Crystal record: FeGaSi2 (Cmcm)

This crystal was modelled from FeAlSi2 (Cmcm) by replacing Al by Ga.

Method
Structure relaxed by r2SCAN in the program VASP. Relaxed separately: PBEsol (GPAW) and the machine-learned potential SevenNet-0.

Computing times, on virtual CPUs of a shared Intel Xeon server
Method | k-points | One run
r2SCAN (VASP) | 11×11×5 | not given
r2SCAN (GPAW) | 11×11×5 | 1.7 min on 8 CPUs
PBEsol (GPAW) | 11×11×5 | 2.3 min on 2 CPUs
r2SCAN-L (VASP) | 11×11×5 | not given
SevenNet-0 | n/a | under 1 s on 1 CPU
PBEsol+DMFT (w2dynamics) | 10×10×6 | not given
One run is the wall time to compute the 8-atom cell from scratch, at fixed geometry with those k-points, plus any analysis of its bands, orbitals and charges, which differs between methods. DMFT's k-points and times are for primitive cells, which can have fewer atoms, and one run covers its bands and all the iterations of its loop.

A machine-learned potential finds that this structure, once disturbed, distorts and gains at least 6 meV per atom. The properties listed below are for a state with no moment on Fe. The density of states is a broadened average over interpolated bands, and can be 20% or more from the value at the Fermi level itself.

Properties
Method | Formation energy (eV/atom) | Volume per atom (Å³) | Bulk modulus (GPa) | Density of states at E_F (states/eV per atom)
r2SCAN | −0.051 | 13.04 | n/a | 0.37
PBEsol | −0.319 | 13.13 | n/a | 0.41
SevenNet-0 | −0.318 | 13.24 | 155 | n/a

It has no band gap in r2SCAN, and the states at the Fermi level are mainly Fe d. Dynamical mean-field theory (PBEsol+DMFT in w2dynamics; U = 6.6 eV and J = 0.82 eV on Fe d) describes the paramagnet at 600 K. Such results depend on U and J. The paramagnet is a Fermi liquid. It has a mass enhancement of 1.2 and no large unscreened d moment.

Stability
At 0 K, SevenNet-0 finds no imaginary vibration in a supercell of 64 atoms.

Structure
data_FeGaSi2
_symmetry_space_group_name_H-M 'Cmcm'
_symmetry_Int_Tables_number 63
_cell_length_a 3.481
_cell_length_b 8.336
_cell_length_c 7.192
_cell_angle_alpha 90
_cell_angle_beta 90
_cell_angle_gamma 90
loop_
_atom_site_label
_atom_site_fract_x
_atom_site_fract_y
_atom_site_fract_z
Ga1 0 0.0607 0.25
Si1 0 0.3535 0.0434
Fe1 0 0.2212 0.75